Relaxed structures: Ge7Sn

One point defect at a time was put into Ge7Sn: Ge vacancy (site 3 of 7); Ge vacancy (site 7 of 7); Sn interstitial. The perfect cell has 32 atoms. Its lattice was held, and the atoms relaxed.

A neutral Ge vacancy (site 3 of 7) in Ge7Sn (P3m1), 32-atom cell, relaxed in PBEsol (GPAW):
{"group": "P3m1", "cell": {"a": 8.175, "c": 13.449}, "sites": [["Ge", "1a", 0, 0, 0.3984], ["Ge", "1a", 0, 0, 0.5818], ["Ge", "1b", "1/3", "2/3", 0.6481], ["Ge", "1b", "1/3", "2/3", 0.8322], ["Ge", "1c", "2/3", "1/3", 0.1561], ["Ge", "1c", "2/3", "1/3", 0.3419], ["Ge", "3d", 0.0012, 0.5006, 0.093], ["Ge", "3d", 0.1661, 0.3322, 0.1507], ["Ge", "3d", 0.1665, 0.3329, 0.3386], ["Ge", "3d", 0.2509, 0.1254, 0.8395], ["Ge", "3d", 0.3272, 0.1636, 0.6521], ["Ge", "3d", 0.5, 0, 0.4032], ["Ge", "3d", 0.5009, 0.0019, 0.5895], ["Sn", "1a", 0, 0, 0.0527], ["Sn", "3d", 0.5101, 0.0202, 0.8952]]}

A neutral Ge vacancy (site 7 of 7) in Ge7Sn (P3m1), 32-atom cell, relaxed in PBEsol (GPAW):
{"group": "P3m1", "cell": {"a": 8.175, "c": 13.449}, "sites": [["Ge", "1a", 0, 0, 0.3088], ["Ge", "1b", "1/3", "2/3", 0.1081], ["Ge", "1b", "1/3", "2/3", 0.4066], ["Ge", "1b", "1/3", "2/3", 0.5902], ["Ge", "1c", "2/3", "1/3", 0.6452], ["Ge", "1c", "2/3", "1/3", 0.8342], ["Ge", "3d", 0.0009, 0.5004, 0.3453], ["Ge", "3d", 0.1637, 0.3274, 0.833], ["Ge", "3d", 0.1657, 0.3314, 0.6487], ["Ge", "3d", 0.2911, 0.1455, 0.1213], ["Ge", "3d", 0.3237, 0.1618, 0.3982], ["Ge", "3d", 0.3305, 0.1652, 0.584], ["Ge", "3d", 0.5027, 0.0054, 0.1595], ["Sn", "1b", "1/3", "2/3", 0.9104], ["Sn", "3d", 0.3332, 0.1666, 0.9211]]}

A neutral Sn interstitial in Ge7Sn (P3m1), 32-atom cell, relaxed in PBEsol (GPAW):
33
Lattice="8.1751 0 0 -4.0876 7.0799 0 0 0 13.4489" pbc="T T T"
Ge 1.991 3.505 1.236
Ge 8.158 0.005 1.417
Ge 6.131 3.518 1.416
Ge -0.027 7.06 1.523
Ge 0.009 2.362 2.222
Ge 4.038 2.4 2.23
Ge 2.057 5.832 2.23
Ge -2.098 5.865 2.224
Ge -0.028 2.342 4.706
Ge 4.07 2.414 4.702
Ge -2.024 5.91 4.705
Ge 2.082 5.857 4.702
Ge 4.138 0.029 5.361
Ge 2.009 3.52 5.519
Ge 6.117 3.553 5.48
Ge 4.093 7.058 5.48
Ge -0.016 7.072 7.794
Ge 6.087 3.514 7.93
Ge 4.043 7.053 7.93
Ge 2.07 3.558 7.981
Ge 2.025 1.154 8.578
Ge -0.035 4.721 8.582
Ge 6.082 1.151 8.708
Ge 4.098 4.724 8.807
Ge 2.361 0.458 10.89
Ge -0.481 5.382 10.886
Ge 6.284 1.266 11.185
Ge 3.743 4.513 11.274
Sn 1.369 3.159 11.919
Sn -2.012 3.728 12.2
Sn -3.916 6.999 12.202
Sn 3.895 1.684 12.687
Sn 1.35 6.075 12.686
